Computed properties of PbGeSn2S3Se (Pm)

PbGeSn2S3Se was built from Pb2Sn2S3Se (Pm; itself made from PbS by substitution) by replacing 50% of the Pb by Ge in an ordered pattern.

Our DFT code relaxed the cell in PBEsol, with our DFT code's soft PAW datasets, plane waves to 420 eV, Gaussian smearing of 0.02 eV. A copy was also relaxed with the machine-learned potential PET-OMat-S and SOGGA (VASP).

Computing times, on virtual CPUs of a shared AMD EPYC server
Method | k-points | One run
PBEsol (our DFT code) | 4×6×4 | 67 s on 1 CPU
SOGGA (VASP) | 4×6×4 | not given
r2SCAN0 (VASP) | 2×3×2 | not given
HSE06 (PySCF) | 2×3×2 | not given
PET-OMat-S | n/a | under 1 s on 1 CPU
One run is the wall time to compute the 8-atom cell from scratch, at fixed geometry with those k-points, plus any analysis of its bands, orbitals and charges, which differs between methods.

The formation energy's elemental references include the S8 molecule. SOGGA is a GGA for solids, which keeps the gradient expansion to second order.

Monoclinic, Pm (No. 6), with a = 7.091 Å, b = 4.029 Å, c = 7.161 Å, β = 108.3°
S 1a (0.787, 0, 0.286), 1b (0.250, 1/2, 0.234), 1a (0.260, 0, 0.770)
Se 1b (0.770, 1/2, 0.737)
Sn 1a (0.001, 0, 0.006), 1b (0.476, 1/2, 0.991)
Ge 1b (0.973, 1/2, 0.484)
Pb 1a (0.482, 0, 0.492)

Ge has 5 S at 2.57 to 3.13 and 1 Se at 2.64 Å; Pb has 4 S at 2.88 to 2.97 and 2 Se at 3.01 Å.

The polar vibrations of monochalcogenides of Ge, Sn or Pb are sensitive to the pseudopotential, the basis and, with a narrow gap or none, the k-mesh. Under one functional, two programs can differ on them by tens of cm⁻¹, and even on whether the cell is stable, so a difference between methods needn't come from the functional. At 0 K, PBEsol finds no imaginary vibration at the zone centre, though PET-OMat-S finds almost no stiffness against one strain. Its PBEsol energy of mixing from Pb2Sn2S3Se and Ge2Sn2S3Se in the Pm structure is +16 meV/atom.

Property | PBEsol | PET-OMat-S | SOGGA
Formation energy (eV/atom) | −0.415 | −0.392 | −0.398
Volume per atom (Å³) | 24.28 | 26.13 | 23.73
Bulk modulus (GPa) | 47 | n/a | n/a
Shear modulus (GPa) | 19 | n/a | n/a
Debye temperature from elasticity (K) | 207 | n/a | n/a

r2SCAN in our DFT code has no result, as its relaxation didn't settle in 14 steps. r2SCAN in the program GPAW has no result, as its relaxation didn't settle in 14 steps.